Relaxed structures: YSb

Films of YSb with (001) faces were cut to different thicknesses. Each has the bulk's composition, and bare surfaces. The in-plane lattice was held at the bulk's, and all atoms relaxed.

The (001) surface of YSb (Fm-3m), 9.2 Å film, relaxed in PBEsol (Quantum ESPRESSO):
6
Lattice="4.3234 0 0 0 4.3234 0 0 0 19.1197" pbc="T T F"
Sb 0 0 6.41
Y 2.162 2.162 6.602
Y 0 0 9.56
Sb 2.162 2.162 9.56
Y 2.162 2.162 12.518
Sb 0 0 12.71

The (001) surface of YSb (Fm-3m), 12.2 Å film, relaxed in PBEsol (Quantum ESPRESSO):
8
Lattice="4.3234 0 0 0 4.3234 0 0 0 22.1796" pbc="T T F"
Sb 0 0 6.375
Y 2.162 2.162 6.636
Y 0 0 9.513
Sb 2.162 2.162 9.612
Sb 0 0 12.567
Y 2.162 2.162 12.667
Y 0 0 15.544
Sb 2.162 2.162 15.804

The (001) surface of YSb (Fm-3m), 15.3 Å film, relaxed in PBEsol (Quantum ESPRESSO):
10
Lattice="4.3234 0 0 0 4.3234 0 0 0 25.2395" pbc="T T F"
Sb 0 0 6.387
Y 2.162 2.162 6.618
Y 0 0 9.542
Sb 2.162 2.162 9.584
Sb 0 0 12.62
Y 2.162 2.162 12.62
Y 0 0 15.697
Sb 2.162 2.162 15.656
Y 2.162 2.162 18.622
Sb 0 0 18.853

The (001) surface of YSb (Fm-3m), 18.4 Å film, relaxed in PBEsol (Quantum ESPRESSO):
12
Lattice="4.3234 0 0 0 4.3234 0 0 0 28.2993" pbc="T T F"
Sb 0 0 6.378
Y 2.162 2.162 6.627
Y 0 0 9.532
Sb 2.162 2.162 9.597
Sb 0 0 12.594
Y 2.162 2.162 12.647
Y 0 0 15.652
Sb 2.162 2.162 15.705
Sb 0 0 18.703
Y 2.162 2.162 18.767
Y 0 0 21.673
Sb 2.162 2.162 21.921
